Relaxed structures: Sn2GeSiO8

In Sn2GeSiO8, a fraction x of the Sn atoms was replaced by Ti. Every composition used one cell of 12 atoms with 2 of these sites, and the atoms and the lattice relaxed.

Sn2GeSiO8 (C2), relaxed in r2SCAN (our DFT code) (doubtful: two programs disagree under PBEsol):
{"group": "C2", "cell": {"a": 7.124, "b": 7.115, "c": 7.572, "beta": 90.37}, "sites": [["Ge", "2a", 0, 0.8335, 0], ["O", "4c", 0.0107, 0.7091, 0.1992], ["O", "4c", 0.0155, 0.2871, 0.3191], ["O", "4c", 0.1863, 0.0355, 0.527], ["O", "4c", 0.2007, 0.9719, 0.9716], ["Si", "2b", 0, 0.1646, 0.5], ["Sn", "4c", 0.1747, 0.4973, 0.2552]]}

Sn2GeSiO8 (C2), relaxed in PBEsol (our DFT code) (doubtful: two programs disagree under PBEsol):
{"group": "C2", "cell": {"a": 7.114, "b": 7.084, "c": 7.653, "beta": 90.34}, "sites": [["Ge", "2a", 0, 0.8317, 0], ["O", "4c", 0.0097, 0.7093, 0.1999], ["O", "4c", 0.0144, 0.2871, 0.3187], ["O", "4c", 0.1876, 0.0351, 0.5262], ["O", "4c", 0.2019, 0.9725, 0.972], ["Si", "2b", 0, 0.1658, 0.5], ["Sn", "4c", 0.1771, 0.4972, 0.2553]]}

TiSnGeSiO8 (P1), relaxed in PBEsol (our DFT code):
12
Lattice="3.866 -3.8561 0.0433 3.8497 3.8399 -0.0158 0.0292 -0.0626 7.5782" pbc="T T T"
O 6.175 -0.807 0.53
O 4.183 1.134 1.282
Ti 5.492 0.085 1.937
O 2.925 -2.779 2.733
O 4.821 -1.022 3.188
Si 3.992 -2.257 3.845
O 1.106 0.351 4.168
O 3.235 -1.756 5.203
Sn 2.222 -0.165 5.666
O 3.48 1.284 6.044
O 1.229 -0.553 7.295
Ge 3.777 2.141 7.548

Ti2GeSiO8 (C2), relaxed in PBEsol (our DFT code):
{"group": "C2", "cell": {"a": 7.874, "b": 7.951, "c": 7.848, "beta": 90.02}, "sites": [["Ge", "2a", 0, 0.2304, 0], ["O", "4c", 0.0776, 0.3551, 0.8345], ["O", "4c", 0.1174, 0.8884, 0.3791], ["O", "4c", 0.1212, 0.6521, 0.6179], ["O", "4c", 0.1633, 0.104, 0.0789], ["Si", "2b", 0, 0.7698, 0.5], ["Ti", "4c", 0.2302, 0.5003, 0.7478]]}

Ti2GeSiO8 (C2), relaxed in LDA (SIESTA):
{"group": "C2", "cell": {"a": 7.609, "b": 7.86, "c": 7.542, "beta": 90.19}, "sites": [["Ge", "2a", 0, 0.2206, 0], ["O", "4c", 0.0516, 0.3503, 0.8183], ["O", "4c", 0.112, 0.8967, 0.3661], ["O", "4c", 0.1301, 0.6609, 0.6178], ["O", "4c", 0.183, 0.0931, 0.0491], ["Si", "2b", 0, 0.7784, 0.5], ["Ti", "4c", 0.2195, 0.4994, 0.7568]]}
